Computed properties of Ti2NbV3N6 (R3)

This crystal was modelled from Ti2NbMo3N6 (R3; itself made from MoN by substitution) by replacing Mo by V.

How was it computed?
Our DFT code relaxed the cell in r2SCAN, with our DFT code's soft PAW datasets, plane waves to 500 eV, Gaussian smearing of 0.1 eV. A copy was also relaxed with PBEsol (our DFT code).

Computing times, on virtual CPUs of a shared AMD EPYC server
Method | k-points | One run
r2SCAN (our DFT code) | 8×8×8 | 1.9 min on 1 CPU
PBEsol (our DFT code) | 8×8×8 | 54 s on 1 CPU
MS-PBEl (VASP) | 8×8×8 | not given
r2SCAN+SOC (our DFT code) | 8×8×8 | 2.8 min on 2 CPUs
HSE06 (our DFT code) | 8×8×8 | 1.7 min on 8 CPUs
One run is the wall time to compute the 12-atom cell from scratch, at fixed geometry with those k-points, plus any analysis of its bands, orbitals and charges, which differs between methods.

The resistivity is only the part that phonons cause in a perfect, ordered crystal, by the Boltzmann equation with harmonic phonons and no thermal expansion. In tests, half of 74 compounds measured 1.1 to 2 times r2SCAN's value, or 1.2 to 2.1 times PBEsol's, in part from their defects. A quarter measured more, carbides often several times as much, and a few about a third less than was computed. With a mean free path under about 3 nm a real metal's resistivity begins to saturate. That is left out, and may be why PBEsol puts titanium's and vanadium's about 25% high. Vanadium's is 60% high in r2SCAN, which makes its coupling too strong. The mean over directions is the inverse of the mean conductivity, and is near a polycrystal's value.

What does the calculation predict?
Method | Formation energy (eV/atom) | Volume per atom (Å³) | Resistivity from phonons at 300 K (mean over directions), in μΩ cm | Bulk modulus (GPa)
r2SCAN | −1.318 | 9.41 | 60.5 | n/a
PBEsol | −1.335 | 9.21 | 33.1 | 318

It has no band gap in r2SCAN, and the states at the Fermi level are mainly V d. It has none in HSE06 either.

What is known of its stability?
At 0 K, r2SCAN finds no imaginary vibration in a supercell of 96 atoms.

Where are the atoms?
{"space_group": "R3 (No. 146, hexagonal axes)", "abc_angstrom": [4.94, 4.94, 16.026], "angles": [90, 90, 120], "sites": [["N", "9b", 0.3291, 0.3319, 0.2477], ["N", "9b", 0.3405, 0.0044, 0.0856], ["Ti", "3a", 0, 0, 0.3326], ["Ti", "3a", 0, 0, 0.5009], ["Nb", "3a", 0, 0, 0.0001], ["V", "3a", 0, 0, 0.8313], ["V", "3a", 0, 0, 0.1679], ["V", "3a", 0, 0, 0.6672]]}